Relaxed structures: Ga4PAsSb2

Hydrostatic pressure was applied to Ga4PAsSb2. The atoms and the lattice relaxed at each pressure.

Ga4PAsSb2 (Amm2), relaxed in HSE06 (VASP):
{"group": "Amm2", "cell": {"a": 4.135, "b": 8.271, "c": 11.731}, "sites": [["As", "2a", 0, 0, 0.8745], ["Ga", "2b", 0.5, 0, 0.4875], ["Ga", "2b", 0.5, 0, 0.9911], ["Ga", "4d", 0, 0.2442, 0.2607], ["P", "2a", 0, 0, 0.3754], ["Sb", "4e", 0.5, 0.2499, 0.1251]]}

Ga4PAsSb2 (Amm2), relaxed in PBEsol (VASP):
{"group": "Amm2", "cell": {"a": 4.124, "b": 8.244, "c": 11.678}, "sites": [["As", "2a", 0, 0, 0.8743], ["Ga", "2b", 0.5, 0, 0.4869], ["Ga", "2b", 0.5, 0, 0.991], ["Ga", "4d", 0, 0.2437, 0.2611], ["P", "2a", 0, 0, 0.3755], ["Sb", "4e", 0.5, 0.2499, 0.625]]}

Ga4PAsSb2 (Amm2), relaxed in LDA (GPAW):
{"group": "Amm2", "cell": {"a": 4.095, "b": 8.186, "c": 11.579}, "sites": [["As", "2a", 0, 0, 0.8744], ["Ga", "2b", 0.5, 0, 0.488], ["Ga", "2b", 0.5, 0, 0.9917], ["Ga", "4d", 0, 0.2446, 0.2602], ["P", "2a", 0, 0, 0.3754], ["Sb", "4e", 0.5, 0.2499, 0.625]]}

Ga4PAsSb2 (Amm2), relaxed in WC (SIESTA):
{"group": "Amm2", "cell": {"a": 4.15, "b": 8.296, "c": 11.748}, "sites": [["As", "2a", 0, 0, 0.8743], ["Ga", "2b", 0.5, 0, 0.4872], ["Ga", "2b", 0.5, 0, 0.9912], ["Ga", "4d", 0, 0.2438, 0.2609], ["P", "2a", 0, 0, 0.3755], ["Sb", "4e", 0.5, 0.2499, 0.625]]}

Ga4PAsSb2 (Amm2), at 0.5 GPa, relaxed in HSE06 (VASP):
{"group": "Amm2", "cell": {"a": 4.122, "b": 8.246, "c": 11.699}, "sites": [["As", "2a", 0, 0, 0.8744], ["Ga", "2b", 0.5, 0, 0.4875], ["Ga", "2b", 0.5, 0, 0.9909], ["Ga", "4d", 0, 0.2441, 0.2608], ["P", "2a", 0, 0, 0.3755], ["Sb", "4e", 0.5, 0.2498, 0.1251]]}

Ga4PAsSb2 (Amm2), at 0.5 GPa, relaxed in PBEsol (VASP):
{"group": "Amm2", "cell": {"a": 4.113, "b": 8.222, "c": 11.646}, "sites": [["As", "2a", 0, 0, 0.8742], ["Ga", "2b", 0.5, 0, 0.4869], ["Ga", "2b", 0.5, 0, 0.9909], ["Ga", "4d", 0, 0.2437, 0.2612], ["P", "2a", 0, 0, 0.3755], ["Sb", "4e", 0.5, 0.2499, 0.625]]}

Ga4PAsSb2 (Amm2), at 0.5 GPa, relaxed in r2SCAN (VASP):
{"group": "Amm2", "cell": {"a": 4.124, "b": 8.243, "c": 11.677}, "sites": [["As", "2a", 0, 0, 0.8744], ["Ga", "2b", 0.5, 0, 0.4873], ["Ga", "2b", 0.5, 0, 0.991], ["Ga", "4d", 0, 0.244, 0.2609], ["P", "2a", 0, 0, 0.3754], ["Sb", "4e", 0.5, 0.25, 0.1251]]}

Ga4PAsSb2 (Amm2), at 0.5 GPa, relaxed in WC (SIESTA):
{"group": "Amm2", "cell": {"a": 4.139, "b": 8.273, "c": 11.715}, "sites": [["As", "2a", 0, 0, 0.8743], ["Ga", "2b", 0.5, 0, 0.4872], ["Ga", "2b", 0.5, 0, 0.9911], ["Ga", "4d", 0, 0.2439, 0.2609], ["P", "2a", 0, 0, 0.3755], ["Sb", "4e", 0.5, 0.2498, 0.625]]}

Ga4PAsSb2 (Amm2), at 1 GPa, relaxed in HSE06 (VASP):
{"group": "Amm2", "cell": {"a": 4.115, "b": 8.229, "c": 11.674}, "sites": [["As", "2a", 0, 0, 0.8744], ["Ga", "2b", 0.5, 0, 0.4874], ["Ga", "2b", 0.5, 0, 0.9909], ["Ga", "4d", 0, 0.2441, 0.2609], ["P", "2a", 0, 0, 0.3755], ["Sb", "4e", 0.5, 0.2499, 0.1251]]}

Ga4PAsSb2 (Amm2), at 1 GPa, relaxed in PBEsol (VASP):
{"group": "Amm2", "cell": {"a": 4.102, "b": 8.2, "c": 11.613}, "sites": [["As", "2a", 0, 0, 0.8742], ["Ga", "2b", 0.5, 0, 0.487], ["Ga", "2b", 0.5, 0, 0.9908], ["Ga", "4d", 0, 0.2436, 0.2612], ["P", "2a", 0, 0, 0.3756], ["Sb", "4e", 0.5, 0.2499, 0.625]]}

Ga4PAsSb2 (Amm2), at 1 GPa, relaxed in LDA (GPAW):
{"group": "Amm2", "cell": {"a": 4.076, "b": 8.147, "c": 11.523}, "sites": [["As", "2a", 0, 0, 0.8743], ["Ga", "2b", 0.5, 0, 0.488], ["Ga", "2b", 0.5, 0, 0.9916], ["Ga", "4d", 0, 0.2445, 0.2603], ["P", "2a", 0, 0, 0.3755], ["Sb", "4e", 0.5, 0.2498, 0.625]]}

Ga4PAsSb2 (Amm2), at 1 GPa, relaxed in WC (SIESTA):
{"group": "Amm2", "cell": {"a": 4.128, "b": 8.251, "c": 11.678}, "sites": [["As", "2a", 0, 0, 0.8743], ["Ga", "2b", 0.5, 0, 0.4872], ["Ga", "2b", 0.5, 0, 0.9911], ["Ga", "4d", 0, 0.2439, 0.2609], ["P", "2a", 0, 0, 0.3755], ["Sb", "4e", 0.5, 0.2498, 0.6251]]}

Ga4PAsSb2 (Amm2), at 1.5 GPa, relaxed in HSE06 (VASP):
{"group": "Amm2", "cell": {"a": 4.104, "b": 8.208, "c": 11.645}, "sites": [["As", "2a", 0, 0, 0.8743], ["Ga", "2b", 0.5, 0, 0.4873], ["Ga", "2b", 0.5, 0, 0.9909], ["Ga", "4d", 0, 0.244, 0.2609], ["P", "2a", 0, 0, 0.3755], ["Sb", "4e", 0.5, 0.2499, 0.1251]]}

Ga4PAsSb2 (Amm2), at 1.5 GPa, relaxed in PBEsol (VASP):
{"group": "Amm2", "cell": {"a": 4.092, "b": 8.18, "c": 11.583}, "sites": [["As", "2a", 0, 0, 0.8741], ["Ga", "2b", 0.5, 0, 0.487], ["Ga", "2b", 0.5, 0, 0.9907], ["Ga", "4d", 0, 0.2436, 0.2612], ["P", "2a", 0, 0, 0.3757], ["Sb", "4e", 0.5, 0.25, 0.6251]]}

Ga4PAsSb2 (Amm2), at 1.5 GPa, relaxed in r2SCAN (VASP):
{"group": "Amm2", "cell": {"a": 4.104, "b": 8.203, "c": 11.62}, "sites": [["As", "2a", 0, 0, 0.8743], ["Ga", "2b", 0.5, 0, 0.4872], ["Ga", "2b", 0.5, 0, 0.9908], ["Ga", "4d", 0, 0.244, 0.261], ["P", "2a", 0, 0, 0.3755], ["Sb", "4e", 0.5, 0.25, 0.1251]]}

Ga4PAsSb2 (Amm2), at 1.5 GPa, relaxed in LDA (GPAW):
{"group": "Amm2", "cell": {"a": 4.067, "b": 8.128, "c": 11.497}, "sites": [["As", "2a", 0, 0, 0.8743], ["Ga", "2b", 0.5, 0, 0.4879], ["Ga", "2b", 0.5, 0, 0.9915], ["Ga", "4d", 0, 0.2445, 0.2603], ["P", "2a", 0, 0, 0.3756], ["Sb", "4e", 0.5, 0.2498, 0.625]]}

Ga4PAsSb2 (Amm2), at 1.5 GPa, relaxed in WC (SIESTA):
{"group": "Amm2", "cell": {"a": 4.118, "b": 8.23, "c": 11.647}, "sites": [["As", "2a", 0, 0, 0.8743], ["Ga", "2b", 0.5, 0, 0.4871], ["Ga", "2b", 0.5, 0, 0.9911], ["Ga", "4d", 0, 0.2439, 0.261], ["P", "2a", 0, 0, 0.3755], ["Sb", "4e", 0.5, 0.2498, 0.6251]]}
